Relaxed structures: Ti3C2Si

In Ti3C2Si, one C atom in 16 was replaced by B, S or Ge. All runs used one cell of 48 atoms, in which the atoms and the lattice relaxed.

Ti3C2Si (P63/mmc), relaxed in r2SCAN+D3(BJ)-ATM:
{"group": "P6_3/mmc", "cell": {"a": 3.057, "c": 17.633}, "sites": [["C", "4f", "1/3", "2/3", 0.0725], ["Si", "2b", 0, 0, 0.25], ["Ti", "2a", 0, 0, 0], ["Ti", "4f", "1/3", "2/3", 0.6352]]}

B substituting for C in Ti3C2Si (P63/mmc), 1 in 16, relaxed in r2SCAN:
{"group": "P3m1", "cell": {"a": 6.151, "c": 17.693}, "sites": [["B", "1a", 0, 0, 0.5735], ["C", "1a", 0, 0, 0.9273], ["C", "1c", "2/3", "1/3", 0.0725], ["C", "1c", "2/3", "1/3", 0.4265], ["C", "3d", 0.0006, 0.5003, 0.5724], ["C", "3d", 0.0006, 0.5003, 0.9278], ["C", "3d", 0.1667, 0.3334, 0.0725], ["C", "3d", 0.167, 0.3339, 0.4269], ["Si", "1b", "1/3", "2/3", 0.2496], ["Si", "1b", "1/3", "2/3", 0.7512], ["Si", "3d", 0.3322, 0.1661, 0.2498], ["Si", "3d", 0.341, 0.1705, 0.7505], ["Ti", "1a", 0, 0, 0.1347], ["Ti", "1a", 0, 0, 0.3651], ["Ti", "1b", "1/3", "2/3", 0.0001], ["Ti", "1b", "1/3", "2/3", 0.4998], ["Ti", "1c", "2/3", "1/3", 0.6337], ["Ti", "1c", "2/3", "1/3", 0.8665], ["Ti", "3d", 0.001, 0.5005, 0.3642], ["Ti", "3d", 0.1666, 0.3333, 0.8652], ["Ti", "3d", 0.1697, 0.3394, 0.6366], ["Ti", "3d", 0.3331, 0.1666, 0.0002], ["Ti", "3d", 0.3373, 0.1686, 0.499], ["Ti", "3d", 0.5, 0, 0.1348]]}

B substituting for C in Ti3C2Si (P63/mmc), 1 in 16, relaxed in PBEsol:
{"group": "P3m1", "cell": {"a": 6.101, "c": 17.59}, "sites": [["B", "1a", 0, 0, 0.573], ["C", "1a", 0, 0, 0.9278], ["C", "1c", "2/3", "1/3", 0.0722], ["C", "1c", "2/3", "1/3", 0.4268], ["C", "3d", 0.0005, 0.5002, 0.9281], ["C", "3d", 0.0005, 0.5002, 0.5721], ["C", "3d", 0.1667, 0.3334, 0.0722], ["C", "3d", 0.1669, 0.3338, 0.4273], ["Si", "1b", "1/3", "2/3", 0.2495], ["Si", "1b", "1/3", "2/3", 0.7512], ["Si", "3d", 0.3325, 0.1663, 0.2498], ["Si", "3d", 0.3385, 0.1692, 0.7504], ["Ti", "1a", 0, 0, 0.1345], ["Ti", "1a", 0, 0, 0.3652], ["Ti", "1b", "1/3", "2/3", 0.0001], ["Ti", "1b", "1/3", "2/3", 0.4998], ["Ti", "1c", "2/3", "1/3", 0.6337], ["Ti", "1c", "2/3", "1/3", 0.8664], ["Ti", "3d", 0.001, 0.5005, 0.3643], ["Ti", "3d", 0.1666, 0.3332, 0.8654], ["Ti", "3d", 0.1699, 0.3397, 0.6364], ["Ti", "3d", 0.3332, 0.1666, 0.0002], ["Ti", "3d", 0.3379, 0.1689, 0.4989], ["Ti", "3d", 0.5, 0, 0.1346]]}

B substituting for C in Ti3C2Si (P63/mmc), 1 in 16, relaxed in HSE06:
{"group": "P3m1", "cell": {"a": 6.115, "c": 17.616}, "sites": [["B", "1a", 0, 0, 0.5733], ["C", "1a", 0, 0, 0.9275], ["C", "1c", "2/3", "1/3", 0.0724], ["C", "1c", "2/3", "1/3", 0.4267], ["C", "3d", 0.0005, 0.5002, 0.5725], ["C", "3d", 0.0005, 0.5003, 0.9278], ["C", "3d", 0.1667, 0.3334, 0.0724], ["C", "3d", 0.167, 0.3339, 0.4271], ["Si", "1b", "1/3", "2/3", 0.2496], ["Si", "1b", "1/3", "2/3", 0.7512], ["Si", "3d", 0.3324, 0.1662, 0.2498], ["Si", "3d", 0.3392, 0.1696, 0.7505], ["Ti", "1a", 0, 0, 0.1344], ["Ti", "1a", 0, 0, 0.3653], ["Ti", "1b", "1/3", "2/3", 0.0001], ["Ti", "1b", "1/3", "2/3", 0.4997], ["Ti", "1c", "2/3", "1/3", 0.6336], ["Ti", "1c", "2/3", "1/3", 0.8666], ["Ti", "3d", 0.0011, 0.5005, 0.3644], ["Ti", "3d", 0.1666, 0.3332, 0.8656], ["Ti", "3d", 0.1696, 0.3392, 0.6363], ["Ti", "3d", 0.3331, 0.1666, 0.0002], ["Ti", "3d", 0.3374, 0.1687, 0.499], ["Ti", "3d", 0.5, 0, 0.1345]]}

S substituting for C in Ti3C2Si (P63/mmc), 1 in 16, relaxed in r2SCAN:
{"group": "P3m1", "cell": {"a": 6.173, "c": 17.743}, "sites": [["C", "1a", 0, 0, 0.9283], ["C", "1c", "2/3", "1/3", 0.0728], ["C", "1c", "2/3", "1/3", 0.4237], ["C", "3d", 0, 0.5, 0.5718], ["C", "3d", 0.0008, 0.5004, 0.9288], ["C", "3d", 0.1668, 0.3335, 0.0727], ["C", "3d", 0.1673, 0.3346, 0.4256], ["S", "1a", 0, 0, 0.5732], ["Si", "1b", "1/3", "2/3", 0.2483], ["Si", "1b", "1/3", "2/3", 0.7547], ["Si", "3d", 0.3297, 0.1649, 0.2489], ["Si", "3d", 0.3462, 0.1731, 0.752], ["Ti", "1a", 0, 0, 0.1345], ["Ti", "1a", 0, 0, 0.3635], ["Ti", "1b", "1/3", "2/3", 0.0006], ["Ti", "1b", "1/3", "2/3", 0.4987], ["Ti", "1c", "2/3", "1/3", 0.6343], ["Ti", "1c", "2/3", "1/3", 0.8674], ["Ti", "3d", 0.0029, 0.5015, 0.3622], ["Ti", "3d", 0.1664, 0.3329, 0.866], ["Ti", "3d", 0.1782, 0.3564, 0.6406], ["Ti", "3d", 0.3332, 0.1666, 0.0006], ["Ti", "3d", 0.3491, 0.1745, 0.4958], ["Ti", "3d", 0.5001, 0.0002, 0.1349]]}

S substituting for C in Ti3C2Si (P63/mmc), 1 in 16, relaxed in PBEsol:
{"group": "P3m1", "cell": {"a": 6.119, "c": 17.655}, "sites": [["C", "1a", 0, 0, 0.9289], ["C", "1c", "2/3", "1/3", 0.0724], ["C", "1c", "2/3", "1/3", 0.4237], ["C", "3d", 0.0006, 0.5003, 0.9291], ["C", "3d", 0.1668, 0.3335, 0.0723], ["C", "3d", 0.1673, 0.3345, 0.4259], ["C", "3d", 0.5, 0, 0.5716], ["S", "1a", 0, 0, 0.5727], ["Si", "1b", "1/3", "2/3", 0.2482], ["Si", "1b", "1/3", "2/3", 0.7549], ["Si", "3d", 0.3303, 0.1651, 0.2488], ["Si", "3d", 0.3421, 0.1711, 0.7521], ["Ti", "1a", 0, 0, 0.1343], ["Ti", "1a", 0, 0, 0.3636], ["Ti", "1b", "1/3", "2/3", 0.0006], ["Ti", "1b", "1/3", "2/3", 0.4987], ["Ti", "1c", "2/3", "1/3", 0.6346], ["Ti", "1c", "2/3", "1/3", 0.8673], ["Ti", "3d", 0.0028, 0.5014, 0.3625], ["Ti", "3d", 0.1664, 0.3327, 0.8664], ["Ti", "3d", 0.1778, 0.3557, 0.6401], ["Ti", "3d", 0.3333, 0.1666, 0.0006], ["Ti", "3d", 0.3487, 0.1743, 0.496], ["Ti", "3d", 0.5001, 0.0002, 0.1346]]}

S substituting for C in Ti3C2Si (P63/mmc), 1 in 16, relaxed in HSE06:
{"group": "P3m1", "cell": {"a": 6.135, "c": 17.663}, "sites": [["C", "1a", 0, 0, 0.9285], ["C", "1c", "2/3", "1/3", 0.0727], ["C", "1c", "2/3", "1/3", 0.4239], ["C", "3d", 0.0006, 0.5003, 0.9288], ["C", "3d", 0.1668, 0.3335, 0.0726], ["C", "3d", 0.1673, 0.3345, 0.4258], ["C", "3d", 0.5001, 0.0001, 0.5718], ["S", "1a", 0, 0, 0.5729], ["Si", "1b", "1/3", "2/3", 0.2483], ["Si", "1b", "1/3", "2/3", 0.7546], ["Si", "3d", 0.3302, 0.1651, 0.2489], ["Si", "3d", 0.3425, 0.1712, 0.7519], ["Ti", "1a", 0, 0, 0.1344], ["Ti", "1a", 0, 0, 0.3638], ["Ti", "1b", "1/3", "2/3", 0.0005], ["Ti", "1b", "1/3", "2/3", 0.4988], ["Ti", "1c", "2/3", "1/3", 0.6345], ["Ti", "1c", "2/3", "1/3", 0.8672], ["Ti", "3d", 0.003, 0.5015, 0.3626], ["Ti", "3d", 0.1664, 0.3329, 0.8662], ["Ti", "3d", 0.178, 0.356, 0.6401], ["Ti", "3d", 0.3332, 0.1666, 0.0005], ["Ti", "3d", 0.3492, 0.1746, 0.496], ["Ti", "3d", 0.5001, 0.0002, 0.1347]]}

Ge substituting for C in Ti3C2Si (P63/mmc), 1 in 16, relaxed in r2SCAN:
{"group": "P3m1", "cell": {"a": 6.201, "c": 17.755}, "sites": [["C", "1a", 0, 0, 0.9282], ["C", "1c", "2/3", "1/3", 0.0729], ["C", "1c", "2/3", "1/3", 0.4222], ["C", "3d", 0.0015, 0.5008, 0.5721], ["C", "3d", 0.0016, 0.5008, 0.9292], ["C", "3d", 0.1668, 0.3337, 0.0728], ["C", "3d", 0.1677, 0.3355, 0.4248], ["Ge", "1a", 0, 0, 0.5741], ["Si", "1b", "1/3", "2/3", 0.2479], ["Si", "1b", "1/3", "2/3", 0.7565], ["Si", "3d", 0.3283, 0.1642, 0.2486], ["Si", "3d", 0.3551, 0.1775, 0.7522], ["Ti", "1a", 0, 0, 0.1338], ["Ti", "1a", 0, 0, 0.3641], ["Ti", "1b", "1/3", "2/3", 0.0008], ["Ti", "1b", "1/3", "2/3", 0.4989], ["Ti", "1c", "2/3", "1/3", 0.6323], ["Ti", "1c", "2/3", "1/3", 0.8694], ["Ti", "3d", 0.0043, 0.5022, 0.3612], ["Ti", "3d", 0.1663, 0.3326, 0.8666], ["Ti", "3d", 0.1811, 0.3622, 0.6428], ["Ti", "3d", 0.333, 0.1665, 0.0009], ["Ti", "3d", 0.353, 0.1765, 0.494], ["Ti", "3d", 0.5001, 0.0002, 0.1345]]}

Ge substituting for C in Ti3C2Si (P63/mmc), 1 in 16, relaxed in PBEsol:
{"group": "P3m1", "cell": {"a": 6.149, "c": 17.652}, "sites": [["C", "1a", 0, 0, 0.9289], ["C", "1c", "2/3", "1/3", 0.0725], ["C", "1c", "2/3", "1/3", 0.4221], ["C", "3d", 0.0012, 0.5006, 0.5718], ["C", "3d", 0.0012, 0.5006, 0.9294], ["C", "3d", 0.1668, 0.3337, 0.0725], ["C", "3d", 0.1677, 0.3353, 0.4253], ["Ge", "1a", 0, 0, 0.5735], ["Si", "1b", "1/3", "2/3", 0.2478], ["Si", "1b", "1/3", "2/3", 0.7567], ["Si", "3d", 0.3289, 0.1645, 0.2486], ["Si", "3d", 0.3493, 0.1746, 0.7522], ["Ti", "1a", 0, 0, 0.1337], ["Ti", "1a", 0, 0, 0.3643], ["Ti", "1b", "1/3", "2/3", 0.0008], ["Ti", "1b", "1/3", "2/3", 0.4988], ["Ti", "1c", "2/3", "1/3", 0.6326], ["Ti", "1c", "2/3", "1/3", 0.8691], ["Ti", "3d", 0.0044, 0.5022, 0.3613], ["Ti", "3d", 0.1662, 0.3323, 0.867], ["Ti", "3d", 0.1813, 0.3626, 0.6426], ["Ti", "3d", 0.3332, 0.1666, 0.0009], ["Ti", "3d", 0.3539, 0.1769, 0.4938], ["Ti", "3d", 0.5001, 0.0003, 0.1343]]}

Ge substituting for C in Ti3C2Si (P63/mmc), 1 in 16, relaxed in r2SCAN+D3(BJ)-ATM:
{"group": "P3m1", "cell": {"a": 6.18, "c": 17.701}, "sites": [["C", "1a", 0, 0, 0.9281], ["C", "1c", "2/3", "1/3", 0.0729], ["C", "1c", "2/3", "1/3", 0.4221], ["C", "3d", 0.0015, 0.5007, 0.5721], ["C", "3d", 0.0016, 0.5008, 0.9291], ["C", "3d", 0.1668, 0.3337, 0.0728], ["C", "3d", 0.1677, 0.3355, 0.4248], ["Ge", "1a", 0, 0, 0.5741], ["Si", "1b", "1/3", "2/3", 0.2478], ["Si", "1b", "1/3", "2/3", 0.7565], ["Si", "3d", 0.3283, 0.1642, 0.2486], ["Si", "3d", 0.3542, 0.1771, 0.7523], ["Ti", "1a", 0, 0, 0.1341], ["Ti", "1a", 0, 0, 0.3639], ["Ti", "1b", "1/3", "2/3", 0.0007], ["Ti", "1b", "1/3", "2/3", 0.4989], ["Ti", "1c", "2/3", "1/3", 0.6325], ["Ti", "1c", "2/3", "1/3", 0.8692], ["Ti", "3d", 0.0043, 0.5022, 0.3609], ["Ti", "3d", 0.1663, 0.3325, 0.8663], ["Ti", "3d", 0.181, 0.3619, 0.6431], ["Ti", "3d", 0.333, 0.1665, 0.0009], ["Ti", "3d", 0.3529, 0.1765, 0.494], ["Ti", "3d", 0.5001, 0.0002, 0.1348]]}

Ge substituting for C in Ti3C2Si (P63/mmc), 1 in 16, relaxed in HSE06:
{"group": "P3m1", "cell": {"a": 6.164, "c": 17.681}, "sites": [["C", "1a", 0, 0, 0.9286], ["C", "1c", "2/3", "1/3", 0.0727], ["C", "1c", "2/3", "1/3", 0.4223], ["C", "3d", 0.0012, 0.5006, 0.5722], ["C", "3d", 0.0012, 0.5006, 0.9291], ["C", "3d", 0.1668, 0.3336, 0.0727], ["C", "3d", 0.1677, 0.3354, 0.425], ["Ge", "1a", 0, 0, 0.5735], ["Si", "1b", "1/3", "2/3", 0.2479], ["Si", "1b", "1/3", "2/3", 0.7563], ["Si", "3d", 0.3299, 0.165, 0.2487], ["Si", "3d", 0.3487, 0.1744, 0.7522], ["Ti", "1a", 0, 0, 0.1336], ["Ti", "1a", 0, 0, 0.3644], ["Ti", "1b", "1/3", "2/3", 0.0008], ["Ti", "1b", "1/3", "2/3", 0.4988], ["Ti", "1c", "2/3", "1/3", 0.6327], ["Ti", "1c", "2/3", "1/3", 0.869], ["Ti", "3d", 0.0044, 0.5022, 0.3615], ["Ti", "3d", 0.1662, 0.3325, 0.8671], ["Ti", "3d", 0.181, 0.362, 0.6423], ["Ti", "3d", 0.3333, 0.1666, 0.0008], ["Ti", "3d", 0.3536, 0.1768, 0.494], ["Ti", "3d", 0.5001, 0.0003, 0.1342]]}
